Tetragonal CaNi2Ga2 from first principles

The starting structure is a calculated one from the Open Quantum Materials Database.

How was it computed?
r2SCAN: meta-GGA DFT (our DFT code), gave the structure
HSE06: hybrid DFT (our DFT code), at the r2SCAN geometry
PBEsol: plane-wave DFT (our DFT code), relaxed for itself
MACE-MPA-0: machine-learned potential, relaxed for itself

Computing times, on virtual CPUs of a shared Intel Xeon server
Method | k-points | One run
r2SCAN (our DFT code) | 9×9×9 | 2.1 min on 1 CPU
r2SCAN (VASP) | 9×9×9 | not given
PBEsol (our DFT code) | 9×9×9 | 76 s on 1 CPU
r2SCAN (our DFT code, second run) | 9×9×9 | 60 s on 1 CPU
rMS-RPBEl (VASP) | 9×9×9 | not given
HSE06 (our DFT code) | 9×9×9 | 1.7 min on 8 CPUs
MACE-MPA-0 | n/a | under 1 s on 1 CPU
One run is the wall time to compute the 5-atom cell from scratch, at fixed geometry with those k-points, plus any analysis of its bands, orbitals and charges, which differs between methods.

The properties listed below are for a state with no moment on Ni. HSE06 tends to make a metal's bands too wide and its moments too large, so a GGA is often nearer to measurement. The density of states is a broadened average over interpolated bands, and can be 20% or more from the value at the Fermi level itself.

Where are the atoms?
The crystal is tetragonal (I4/mmm). Its primitive cell in extended XYZ format, in Å:
5
Lattice="0 -4.0976 0 -4.0976 0 0 2.0488 -2.0488 -4.8919" pbc="T T T"
Ca 0 0 0
Ni -2.049 -2.049 -1.164
Ni 0 -4.098 -3.728
Ga -2.049 -4.098 -2.446
Ga 0 -2.049 -2.446

What does the calculation predict?
Property | r2SCAN | HSE06 | PBEsol | MACE-MPA-0
Formation energy (eV/atom) | −0.387 | n/a | −0.400 | −0.389
Volume per atom (Å³) | 16.43 | n/a | 16.18 | 17.10
Bulk modulus (GPa) | n/a | n/a | 97 | 73
Density of states at E_F (states/eV per atom) | 0.58 | 0.43 | 0.61 | n/a
Shear modulus (GPa) | n/a | n/a | 29 | 28
Debye temperature from elasticity (K) | n/a | n/a | 289 | 285
Highest phonon at Γ (cm⁻¹) | n/a | n/a | 243 | 195

It has no band gap in r2SCAN. It has none in HSE06 either.

What is known of its stability?
At 0 K, PBEsol finds no imaginary vibration at the zone centre.